Relaxed structures: MgZn3S4

Biaxial strain was applied to MgZn3S4 in the (111) plane. Positive strain is tensile. The atoms and the rest of the lattice relaxed, so that the only stress is the imposed one.

MgZn3S4 (P-43m), -0.5% biaxial strain in the (111) plane, relaxed in PBE (VASP):
{"group": "R3m", "cell": {"a": 7.75, "c": 9.572}, "sites": [["Mg", "3a", 0, 0, 0.9991], ["S", "3a", 0, 0, 0.7445], ["S", "9b", 0.1704, 0.3407, 0.0858], ["Zn", "9b", 0.0002, 0.5001, 0.9997]]}

MgZn3S4 (P-43m), -1% biaxial strain in the (111) plane, relaxed in PBE (VASP):
{"group": "R3m", "cell": {"a": 7.711, "c": 9.606}, "sites": [["Mg", "3a", 0, 0, 0.9983], ["S", "3a", 0, 0, 0.7447], ["S", "9b", 0.1703, 0.3405, 0.0865], ["Zn", "9b", 0.0004, 0.5002, 0.9992]]}

MgZn3S4 (P-43m), -1.5% biaxial strain in the (111) plane, relaxed in PBE (VASP):
{"group": "R3m", "cell": {"a": 7.672, "c": 9.639}, "sites": [["Mg", "3a", 0, 0, 0.9974], ["S", "3a", 0, 0, 0.745], ["S", "9b", 0.1701, 0.3403, 0.0871], ["Zn", "9b", 0.0007, 0.5003, 0.9988]]}

MgZn3S4 (P-43m), -1.5% biaxial strain in the (111) plane, other dimensions held, relaxed in PBE (VASP):
{"group": "R3m", "cell": {"a": 7.672, "c": 9.54}, "sites": [["Mg", "3a", 0, 0, 0.9984], ["S", "3a", 0, 0, 0.7447], ["S", "9b", 0.1703, 0.3405, 0.0864], ["Zn", "9b", 0.0004, 0.5002, 0.9992]]}
